Relaxed structures: GaS

In a sheet of GaS, a fraction x of the Ga atoms was replaced by In. Every composition used one cell of 8 atoms with 4 of these sites, and the atoms and the in-plane lattice relaxed.

A sheet of InGa3S4, relaxed in PBE (GPAW):
8
Lattice="-5.567 -3.2141 0 1.8517 -3.2073 0 0 0 17.8105" pbc="T T F"
S -3.631 -4.235 6.406
S -1.926 -1.112 6.551
Ga -1.889 -3.229 7.623
In -5.534 -3.195 7.675
Ga -1.879 -3.223 10.135
Ga -5.554 -3.207 10.292
S -1.885 -1.088 11.229
S -3.689 -4.268 11.331

A sheet of In3GaS4, relaxed in PBE (GPAW):
8
Lattice="-5.7655 -3.3287 0 1.9173 -3.3209 0 0 0 18.0964" pbc="T T F"
S -3.812 -4.415 6.443
S -1.958 -1.131 6.543
In -5.755 -3.322 7.623
In -1.944 -3.336 7.795
In -5.737 -3.312 10.419
Ga -1.953 -3.341 10.465
S -1.999 -1.154 11.485
S -3.757 -4.383 11.614
